Relaxed structures: Ba2YAg5S6

Biaxial strain was applied to Ba2YAg5S6 in the (010) plane. Positive strain is tensile. The atoms and the rest of the lattice relaxed, so that the only stress is the imposed one.

Ba2YAg5S6 (C2/m), -0.5% biaxial strain in the (010) plane, relaxed in PBEsol:
{"group": "C2/m", "cell": {"a": 13.633, "b": 4.152, "c": 10.907, "beta": 94.28}, "sites": [["Ag", "2a", 0, 0, 0], ["Ag", "4i", 0.0197, 0, 0.2577], ["Ag", "4i", 0.1442, 0.5, 0.9613], ["Ba", "4i", 0.2479, 0.5, 0.2937], ["S", "4i", 0.0854, 0.5, 0.7363], ["S", "4i", 0.1282, 0, 0.4545], ["S", "4i", 0.1601, 0, 0.1005], ["Y", "2d", 0, 0.5, 0.5]]}

Ba2YAg5S6 (C2/m), -0.5% biaxial strain in the (010) plane, relaxed in r2SCAN:
{"group": "C2/m", "cell": {"a": 13.878, "b": 4.2, "c": 11.163, "beta": 95.13}, "sites": [["Ag", "2a", 0, 0, 0], ["Ag", "4i", 0.0183, 0, 0.2527], ["Ag", "4i", 0.1438, 0.5, 0.9591], ["Ba", "4i", 0.2463, 0.5, 0.296], ["S", "4i", 0.087, 0.5, 0.7331], ["S", "4i", 0.1257, 0, 0.4532], ["S", "4i", 0.1592, 0, 0.1007], ["Y", "2d", 0, 0.5, 0.5]]}

Ba2YAg5S6 (C2/m), +0.5% biaxial strain in the (010) plane, relaxed in PBEsol:
{"group": "C2/m", "cell": {"a": 13.77, "b": 4.117, "c": 11.017, "beta": 94.28}, "sites": [["Ag", "2a", 0, 0, 0], ["Ag", "4i", 0.0205, 0, 0.2568], ["Ag", "4i", 0.1449, 0.5, 0.959], ["Ba", "4i", 0.248, 0.5, 0.2944], ["S", "4i", 0.0858, 0.5, 0.7355], ["S", "4i", 0.1274, 0, 0.4536], ["S", "4i", 0.1589, 0, 0.1004], ["Y", "2d", 0, 0.5, 0.5]]}

Ba2YAg5S6 (C2/m), +0.5% biaxial strain in the (010) plane, relaxed in r2SCAN:
{"group": "C2/m", "cell": {"a": 14.018, "b": 4.166, "c": 11.275, "beta": 95.13}, "sites": [["Ag", "2a", 0, 0, 0], ["Ag", "4i", 0.0189, 0, 0.2515], ["Ag", "4i", 0.1442, 0.5, 0.9568], ["Ba", "4i", 0.2463, 0.5, 0.2967], ["S", "4i", 0.0876, 0.5, 0.7322], ["S", "4i", 0.1249, 0, 0.4523], ["S", "4i", 0.158, 0, 0.1006], ["Y", "2d", 0, 0.5, 0.5]]}

Ba2YAg5S6 (C2/m), +1% biaxial strain in the (010) plane, relaxed in PBEsol:
{"group": "C2/m", "cell": {"a": 13.839, "b": 4.101, "c": 11.072, "beta": 94.28}, "sites": [["Ag", "2a", 0, 0, 0], ["Ag", "4i", 0.0209, 0, 0.2563], ["Ag", "4i", 0.1451, 0.5, 0.9581], ["Ba", "4i", 0.2481, 0.5, 0.2947], ["S", "4i", 0.086, 0.5, 0.7352], ["S", "4i", 0.1271, 0, 0.4532], ["S", "4i", 0.1582, 0, 0.1004], ["Y", "2d", 0, 0.5, 0.5]]}

Ba2YAg5S6 (C2/m), +1% biaxial strain in the (010) plane, relaxed in r2SCAN:
{"group": "C2/m", "cell": {"a": 14.087, "b": 4.149, "c": 11.331, "beta": 95.13}, "sites": [["Ag", "2a", 0, 0, 0], ["Ag", "4i", 0.0192, 0, 0.2509], ["Ag", "4i", 0.1444, 0.5, 0.9558], ["Ba", "4i", 0.2463, 0.5, 0.297], ["S", "4i", 0.088, 0.5, 0.7317], ["S", "4i", 0.1245, 0, 0.4518], ["S", "4i", 0.1574, 0, 0.1005], ["Y", "2d", 0, 0.5, 0.5]]}

Ba2YAg5S6 (C2/m), +1% biaxial strain in the (010) plane, other dimensions held, relaxed in PBEsol:
{"group": "C2/m", "cell": {"a": 13.839, "b": 4.134, "c": 11.072, "beta": 94.28}, "sites": [["Ag", "2a", 0, 0, 0], ["Ag", "4i", 0.02, 0, 0.2564], ["Ag", "4i", 0.1445, 0.5, 0.9589], ["Ba", "4i", 0.248, 0.5, 0.2943], ["S", "4i", 0.086, 0.5, 0.7352], ["S", "4i", 0.1267, 0, 0.453], ["S", "4i", 0.1583, 0, 0.0999], ["Y", "2d", 0, 0.5, 0.5]]}

Ba2YAg5S6 (C2/m), +1% biaxial strain in the (010) plane, other dimensions held, relaxed in r2SCAN:
{"group": "C2/m", "cell": {"a": 14.087, "b": 4.183, "c": 11.331, "beta": 95.13}, "sites": [["Ag", "2a", 0, 0, 0], ["Ag", "4i", 0.0184, 0, 0.2511], ["Ag", "4i", 0.1439, 0.5, 0.9567], ["Ba", "4i", 0.2463, 0.5, 0.2968], ["S", "4i", 0.0879, 0.5, 0.7318], ["S", "4i", 0.1242, 0, 0.4517], ["S", "4i", 0.1574, 0, 0.1002], ["Y", "2d", 0, 0.5, 0.5]]}
